Tetragonal Ti2Pd2Zn2InAl from first principles

Ti2Pd2Zn2InAl was modelled from Ti2Pd2Au2InAl (P-4m2) by replacing Au by Zn.

Structure relaxed by r2SCAN in our DFT code. Relaxed separately: the hybrid HSE06 (our DFT code), PBEsol (our DFT code) and the machine-learned potential PET-OMat-S.

Computing times, on virtual CPUs of a shared AMD EPYC server
Method | k-points | One run
r2SCAN (our DFT code) | 9×9×6 | 82 s on 1 CPU
r2SCAN (VASP) | 9×9×6 | not given
PBEsol (our DFT code) | 9×9×6 | 44 s on 1 CPU
r2SCAN (our DFT code, second run) | 9×9×6 | 57 s on 1 CPU
HSE06 (our DFT code) | 7×7×5 | 77 s on 4 CPUs
PET-OMat-S | n/a | under 1 s on 1 CPU
One run is the wall time to compute the 8-atom cell from scratch, at fixed geometry with those k-points, plus any analysis of its bands, orbitals and charges, which differs between methods.

HSE06 tends to make a metal's bands too wide and its moments too large, so a GGA is often nearer to measurement. The density of states is a broadened average over interpolated bands, and can be 20% or more from the value at the Fermi level itself.

Tetragonal, P-4m2 (No. 115), with a = 4.412 Å, c = 6.414 Å
Al 1d (0, 0, 1/2)
Ti 1a (0, 0, 0), 1c (1/2, 1/2, 1/2)
Pd 2g (0, 1/2, 0.279)
In 1b (1/2, 1/2, 0)
Zn 2g (1/2, 0, 0.262)

Formation energy (eV/atom): r2SCAN gives −0.466, HSE06 gives −0.500, PBEsol gives −0.454, PET-OMat-S gives −0.427
Volume per atom (Å³): r2SCAN gives 15.61, HSE06 gives 15.68, PBEsol gives 15.35, PET-OMat-S gives 16.02
Bulk modulus (GPa): PBEsol gives 139, PET-OMat-S gives 119
Density of states at E_F (states/eV per atom): r2SCAN gives 0.45, HSE06 gives 0.36, PBEsol gives 0.49
Shear modulus (GPa): PBEsol gives 38, PET-OMat-S gives 34
Debye temperature from elasticity (K): PBEsol gives 297, PET-OMat-S gives 282
Highest phonon at Γ (cm⁻¹): PBEsol gives 296, PET-OMat-S gives 278

It has no band gap in r2SCAN, and the states at the Fermi level are mainly Ti d. It has none in HSE06 either.

At 0 K, PET-OMat-S finds no imaginary vibration in a supercell of 64 atoms.